Relaxed structures: VCrB2

In VCrB2 at 10 GPa, every Cr atom was replaced by Ti, Fe or W. Each began in the structure of VCrB2, and the atoms and the lattice relaxed at 10 GPa within its symmetry.

VCrB2 (Amm2), at 10 GPa, relaxed in AM05 (VASP):
{"group": "Amm2", "cell": {"a": 2.885, "b": 2.919, "c": 7.789}, "sites": [["B", "2a", 0, 0, 0.2875], ["B", "2b", 0.5, 0, 0.4156], ["Cr", "2b", 0.5, 0, 0.7055], ["V", "2a", 0, 0, 0]]}

VCrB2 (Amm2), at 10 GPa, relaxed in SOGGA11 (VASP):
{"group": "Amm2", "cell": {"a": 2.931, "b": 3.014, "c": 7.948}, "sites": [["B", "2a", 0, 0, 0.2903], ["B", "2b", 0.5, 0, 0.4128], ["Cr", "2b", 0.5, 0, 0.7052], ["V", "2a", 0, 0, 0.0004]]}

VTiB2 (Amm2), at 10 GPa, relaxed in r2SCAN (our DFT code):
{"group": "Amm2", "cell": {"a": 2.965, "b": 3.092, "c": 8.179}, "sites": [["B", "2a", 0, 0, 0.2956], ["B", "2b", 0.5, 0, 0.4149], ["Ti", "2b", 0.5, 0, 0.7022], ["V", "2a", 0, 0, 0.9959]]}

VTiB2 (Amm2), at 10 GPa, relaxed in PBEsol (our DFT code):
{"group": "Amm2", "cell": {"a": 2.954, "b": 3.073, "c": 8.131}, "sites": [["B", "2a", 0, 0, 0.295], ["B", "2b", 0.5, 0, 0.4152], ["Ti", "2b", 0.5, 0, 0.7025], ["V", "2a", 0, 0, 0.996]]}

VTiB2 (Amm2), at 10 GPa, relaxed in SOGGA11 (VASP):
{"group": "Amm2", "cell": {"a": 2.993, "b": 3.161, "c": 8.33}, "sites": [["B", "2a", 0, 0, 0.2981], ["B", "2b", 0.5, 0, 0.4122], ["Ti", "2b", 0.5, 0, 0.7016], ["V", "2a", 0, 0, 0.9968]]}

VTiB2 (Amm2), at 10 GPa, relaxed in r2SCAN+rVV10 (our DFT code):
{"group": "Amm2", "cell": {"a": 2.961, "b": 3.087, "c": 8.167}, "sites": [["B", "2a", 0, 0, 0.2954], ["B", "2b", 0.5, 0, 0.4151], ["Ti", "2b", 0.5, 0, 0.7022], ["V", "2a", 0, 0, 0.996]]}

VTiB2 (Amm2), at 10 GPa, relaxed in HSE06 (our DFT code):
{"group": "Amm2", "cell": {"a": 2.955, "b": 3.074, "c": 8.139}, "sites": [["B", "2a", 0, 0, 0.2954], ["B", "2b", 0.5, 0, 0.4157], ["Ti", "2b", 0.5, 0, 0.7016], ["V", "2a", 0, 0, 0.9961]]}

VFeB2 (Amm2), at 10 GPa, spin-polarized, relaxed in r2SCAN (our DFT code):
{"group": "Amm2", "cell": {"a": 2.903, "b": 2.958, "c": 7.707}, "sites": [["B", "2a", 0, 0, 0.2853], ["B", "2b", 0.5, 0, 0.4168], ["Fe", "2b", 0.5, 0, 0.7082], ["V", "2a", 0, 0, 0.9984]]}

VFeB2 (Amm2), at 10 GPa, spin-polarized, relaxed in PBEsol (our DFT code):
{"group": "Amm2", "cell": {"a": 2.888, "b": 2.936, "c": 7.647}, "sites": [["B", "2a", 0, 0, 0.2851], ["B", "2b", 0.5, 0, 0.417], ["Fe", "2b", 0.5, 0, 0.7086], ["V", "2a", 0, 0, 0.9979]]}

VFeB2 (Amm2), at 10 GPa, spin-polarized, relaxed in SOGGA11 (VASP):
{"group": "Amm2", "cell": {"a": 2.929, "b": 3.037, "c": 7.804}, "sites": [["B", "2a", 0, 0, 0.2881], ["B", "2b", 0.5, 0, 0.4138], ["Fe", "2b", 0.5, 0, 0.7086], ["V", "2a", 0, 0, 0.9982]]}

VFeB2 (Amm2), at 10 GPa, spin-polarized, relaxed in r2SCAN+rVV10 (our DFT code):
{"group": "Amm2", "cell": {"a": 2.899, "b": 2.952, "c": 7.696}, "sites": [["B", "2a", 0, 0, 0.2851], ["B", "2b", 0.5, 0, 0.4169], ["Fe", "2b", 0.5, 0, 0.7081], ["V", "2a", 0, 0, 0.9985]]}

VFeB2 (Amm2), at 10 GPa, spin-polarized, relaxed in HSE06 (our DFT code) (doubtful):
{"group": "Amm2", "cell": {"a": 2.913, "b": 2.988, "c": 7.702}, "sites": [["B", "2a", 0, 0, 0.2847], ["B", "2b", 0.5, 0, 0.4178], ["Fe", "2b", 0.5, 0, 0.7066], ["V", "2a", 0, 0, 0.9996]]}

VWB2 (Amm2), at 10 GPa, relaxed in r2SCAN (our DFT code):
{"group": "Amm2", "cell": {"a": 2.998, "b": 3.074, "c": 8.148}, "sites": [["B", "2a", 0, 0, 0.2929], ["B", "2b", 0.5, 0, 0.4171], ["V", "2a", 0, 0, 0.9956], ["W", "2b", 0.5, 0, 0.703]]}

VWB2 (Amm2), at 10 GPa, relaxed in PBEsol (our DFT code):
{"group": "Amm2", "cell": {"a": 2.986, "b": 3.062, "c": 8.129}, "sites": [["B", "2a", 0, 0, 0.293], ["B", "2b", 0.5, 0, 0.4172], ["V", "2a", 0, 0, 0.9956], ["W", "2b", 0.5, 0, 0.7029]]}

VWB2 (Amm2), at 10 GPa, relaxed in AM05 (VASP):
{"group": "Amm2", "cell": {"a": 2.985, "b": 3.058, "c": 8.124}, "sites": [["B", "2a", 0, 0, 0.2928], ["B", "2b", 0.5, 0, 0.4173], ["V", "2a", 0, 0, 0.9956], ["W", "2b", 0.5, 0, 0.703]]}

VWB2 (Amm2), at 10 GPa, relaxed in SOGGA11 (VASP):
{"group": "Amm2", "cell": {"a": 3.021, "b": 3.123, "c": 8.231}, "sites": [["B", "2a", 0, 0, 0.2928], ["B", "2b", 0.5, 0, 0.4152], ["V", "2a", 0, 0, 0.9969], ["W", "2b", 0.5, 0, 0.7037]]}

VWB2 (Amm2), at 10 GPa, relaxed in r2SCAN+rVV10 (our DFT code):
{"group": "Amm2", "cell": {"a": 2.994, "b": 3.069, "c": 8.137}, "sites": [["B", "2a", 0, 0, 0.2929], ["B", "2b", 0.5, 0, 0.4172], ["V", "2a", 0, 0, 0.9957], ["W", "2b", 0.5, 0, 0.7029]]}

VWB2 (Amm2), at 10 GPa, relaxed in HSE06 (our DFT code):
{"group": "Amm2", "cell": {"a": 2.996, "b": 3.062, "c": 8.105}, "sites": [["B", "2a", 0, 0, 0.2929], ["B", "2b", 0.5, 0, 0.4178], ["V", "2a", 0, 0, 0.9955], ["W", "2b", 0.5, 0, 0.7025]]}
